Relaxed structures: HfZrW4

In HfZrW4, a fraction x of the W atoms was replaced by Mo. Every composition used one cell of 6 atoms with 4 of these sites, and the atoms and the lattice relaxed.

HfZrMo2W2 (Imm2), relaxed in PBE (VASP):
{"group": "Imm2", "cell": {"a": 5.359, "b": 5.412, "c": 7.613}, "sites": [["Hf", "2b", 0, 0.5, 0.75], ["Mo", "4c", 0.25, 0, 0.625], ["W", "4d", 0, 0.2499, 0.375], ["Zr", "2a", 0, 0, 0]]}

HfZrMo3W (R3m), relaxed in PBE (VASP):
{"group": "R3m", "cell": {"a": 5.362, "c": 13.242}, "sites": [["Hf", "3a", 0, 0, 0.7501], ["Mo", "9b", 0.1667, 0.3333, 0.2083], ["W", "3a", 0, 0, 0.375], ["Zr", "3a", 0, 0, 0.9999]]}
